Crystal record: MnFeCo3Pd3 (R-3m)

MnFeCo3Pd3 was derived from MnFeCo3Ni3 (R-3m; itself made from Ni3Fe by substitution) by replacing Ni by Pd.

We optimised the atoms and lattice with plane-wave PBEsol in Quantum ESPRESSO, keeping the symmetry. For comparison we relaxed it with the machine-learned potential PET-OMat-S.

Computing times, on virtual CPUs of a shared server
Method | k-points | One run
PBEsol (Quantum ESPRESSO) | 10×10×10 | 6.6 min on 16 CPUs
PET-OMat-S | n/a | under 1 s on 1 CPU
One run is the wall time to compute the 8-atom cell from scratch, at fixed geometry with those k-points, plus any analysis of its bands, orbitals and charges, which differs between methods.

The density of states is a broadened average over interpolated bands, and can be 20% or more from the value at the Fermi level itself. The formation energy's elemental references include antiferromagnetic fcc Mn. Bulk MnFeCo3Pd3 was computed with parallel spins. At its relaxed geometry under PBEsol, one antiparallel start ends about 145 meV per magnetic atom higher, and no other order was tried.

The crystal is trigonal (R-3m). Its primitive cell in extended XYZ format, in Å:
8
Lattice="-2.6195 1.5124 4.2515 0 -3.0247 4.2515 2.6195 1.5124 4.2515" pbc="T T T"
Mn 0 0 6.377
Fe 0 0 0
Co -1.31 0.756 2.126
Co 0 -1.512 2.126
Co 1.31 0.756 2.126
Pd 0 1.512 4.251
Pd -1.31 -0.756 4.251
Pd 1.31 -0.756 4.251

Property | Method and value
Formation energy (eV/atom) | PBEsol gives 0.055, PET-OMat-S gives 0.020
Spin moment per atom (μB) | PBEsol gives 1.58
Volume per atom (Å³) | PBEsol gives 12.63, PET-OMat-S gives 13.18
Bulk modulus (GPa) | PET-OMat-S gives 160
Density of states at E_F (states/eV per atom) | PBEsol gives 0.96

It has no band gap in PBEsol.

At 0 K, PET-OMat-S finds no imaginary vibration in a supercell of 64 atoms. In PBEsol it is unstable against its elements.